Computed properties of CaZn6O7 (Imm2)

CaZn6O7 was derived from MgZn6O7 (Imm2; itself made from ZnO by substitution) by replacing Mg by Ca.

The geometry is from PBE (VASP, 520 eV cutoff) under symmetry constraints. Values from the machine-learned potential MACE-MPA-0 follow a separate relaxation.

Computing times, on virtual CPUs of a shared server
Method | k-points | One run
PBE (VASP) | 9×9×9 | 3 min on 12 CPUs
MACE-MPA-0 | n/a | under 1 s on 1 CPU
One run is the wall time to compute the 14-atom cell from scratch, at fixed geometry with those k-points, plus any analysis of its bands, orbitals and charges, which differs between methods.

In PBE, the valence edge lies off the points of symmetry and was only roughly located, which at times puts the hole mass 10% or more off.

Band gap (eV): PBE gives 0.98
Formation energy (eV/atom): PBE gives −1.615, MACE-MPA-0 gives −1.747
Volume per atom (Å³): PBE gives 13.04, MACE-MPA-0 gives 13.09
Bulk modulus (GPa): MACE-MPA-0 gives 115
Harmonic-mean electron mass (m_e): PBE gives 0.201
Harmonic-mean hole mass (m_e): PBE gives 1.23

In PBE the gap is nearly direct; the valence edge is mainly O p and Zn d; the conduction edge is mainly Zn s and O s. Local-orbital LDA in the program SIESTA disagrees on the volume per atom, giving 11.89 Å³.

At 0 K, MACE-MPA-0 finds no imaginary vibration in a supercell of 56 atoms.

data_CaZn6O7
_symmetry_space_group_name_H-M 'Imm2'
_symmetry_Int_Tables_number 44
_cell_length_a 3.35
_cell_length_b 23.598
_cell_length_c 4.618
_cell_angle_alpha 90
_cell_angle_beta 90
_cell_angle_gamma 90
loop_
_atom_site_label
_atom_site_fract_x
_atom_site_fract_y
_atom_site_fract_z
O1 0 0.2165 0.2596
O2 0 0.3547 0.2587
O3 0 0.0802 0.2599
O4 0 0.5 0.1868
Ca1 0 0 0.9992
Zn1 0 0.2853 0.0031
Zn2 0 0.1478 0.0032
Zn3 0 0.4229 0.9974

Ca has 4 O at 2.21 to 2.24 Å; Zn has 4 O at 1.99 to 2.02 Å.